TaNiPd (Pmmn)

TaNiPd was derived from NbPd2 (Immm) by making a 2 + 2 superlattice of Pd and Ni (100) planes, then replacing Nb by Ta.

Structure relaxed by r2SCAN in the program VASP. Also run on that structure: the hybrid HSE06 (VASP). Relaxed separately: PBEsol (VASP).

Computing times, on virtual CPUs of a shared Intel Xeon server
Method | k-points | One run
r2SCAN (VASP) | 8×6×4 | not given
r2SCAN (GPAW) | 8×6×4 | 14 min on 8 CPUs
PBEsol (VASP) | 8×6×4 | not given
rMS-RPBEl (VASP) | 8×6×4 | not given
HSE06 (VASP) | 10×6×4 | not given
One run is the wall time to compute the 12-atom cell from scratch, at fixed geometry with those k-points, plus any analysis of its bands, orbitals and charges, which differs between methods. HSE06 (VASP) takes its exact exchange from every second k-point along each axis.

The cell's proportions changed by 37% as it relaxed. The properties listed below are for a state with no moment on Ni. HSE06 tends to make a metal's bands too wide and its moments too large, so a GGA is often nearer to measurement. The density of states is a broadened average over interpolated bands, and can be 20% or more from the value at the Fermi level itself.

The crystal is orthorhombic (Pmmn). Its primitive cell in JSON:
{"lattice_angstrom": [[0.0, 3.2283, 0.0], [0.0, 0.0, 6.5623], [8.1712, 0.0, 0.0]], "species": ["Ta", "Ta", "Ta", "Ta", "Ni", "Ni", "Ni", "Ni", "Pd", "Pd", "Pd", "Pd"], "fractional": [[0.0, 0.0146, 0.0], [0.0, 0.4871, 0.0], [0.5, 0.2354, 0.5], [0.5, 0.7629, 0.5], [0.0, 0.0141, 0.3405], [0.5, 0.2359, 0.8405], [0.0, 0.0141, 0.6595], [0.5, 0.2359, 0.1595], [0.0, 0.4842, 0.3305], [0.5, 0.7658, 0.8305], [0.0, 0.4842, 0.6695], [0.5, 0.7658, 0.1695]]}

Method | Formation energy (eV/atom) | Volume per atom (Å³) | Density of states within 0.4 eV of E_F (states/eV per atom)
r2SCAN | −0.367 | 14.43 | 0.47
HSE06 | n/a | n/a | 0.31
PBEsol | −0.389 | 14.18 | 0.53

It has no band gap in r2SCAN, and the states at the Fermi level are mainly Ta d and Ni d. It has none in HSE06 either.

At 0 K, the machine-learned potential PET-OMat-S finds no imaginary vibration in a supercell of 24 atoms.